Relaxed structures: NiPt2

In NiPt2, every Pt atom was replaced by Cu or Hf. Each began in the structure of NiPt2, and the atoms and the lattice relaxed within its symmetry.

NiPt2 (Fm-3m), spin-polarized, relaxed in LDA (Quantum ESPRESSO):
{"group": "Fm-3m", "cell": {"a": 5.624}, "sites": [["Ni", "4a", 0, 0, 0], ["Pt", "8c", 0.25, 0.25, 0.25]]}

NiPt2 (Fm-3m), spin-polarized, relaxed in r2SCAN (our DFT code) (doubtful):
{"group": "Fm-3m", "cell": {"a": 5.722}, "sites": [["Ni", "4a", 0, 0, 0], ["Pt", "8c", 0.25, 0.25, 0.25]]}

NiCu2 (Fm-3m), relaxed in LDA (Quantum ESPRESSO):
{"group": "Fm-3m", "cell": {"a": 5.317}, "sites": [["Cu", "8c", 0.25, 0.25, 0.25], ["Ni", "4a", 0, 0, 0]]}

NiHf2 (Fm-3m), unstable to distortion according to a learned potential, relaxed in LDA (Quantum ESPRESSO):
{"group": "Fm-3m", "cell": {"a": 6.061}, "sites": [["Hf", "8c", 0.25, 0.25, 0.25], ["Ni", "4a", 0, 0, 0]]}

NiHf2 (Fm-3m), unstable to distortion according to a learned potential, relaxed in r2SCAN (our DFT code):
{"group": "Fm-3m", "cell": {"a": 6.181}, "sites": [["Hf", "8c", 0.25, 0.25, 0.25], ["Ni", "4a", 0, 0, 0]]}

NiHf2 (Fm-3m), unstable to distortion according to a learned potential, relaxed in PBE (SIESTA):
{"group": "Fm-3m", "cell": {"a": 6.183}, "sites": [["Hf", "8c", 0.25, 0.25, 0.25], ["Ni", "4a", 0, 0, 0]]}

NiCu2 (Fm-3m), held on the lattice of NiPt2, spin-polarized, relaxed in LDA (Quantum ESPRESSO):
{"group": "Fm-3m", "cell": {"a": 5.625}, "sites": [["Cu", "8c", 0.25, 0.25, 0.25], ["Ni", "4a", 0, 0, 0]]}

NiCu2 (Fm-3m), held on the lattice of NiPt2, spin-polarized, relaxed in PBEsol (VASP):
{"group": "Fm-3m", "cell": {"a": 5.677}, "sites": [["Cu", "8c", 0.25, 0.25, 0.25], ["Ni", "4a", 0, 0, 0]]}

NiCu2 (Fm-3m), held on the lattice of NiPt2, spin-polarized, relaxed in r2SCAN (our DFT code):
{"group": "Fm-3m", "cell": {"a": 5.722}, "sites": [["Cu", "8c", 0.25, 0.25, 0.25], ["Ni", "4a", 0, 0, 0]]}
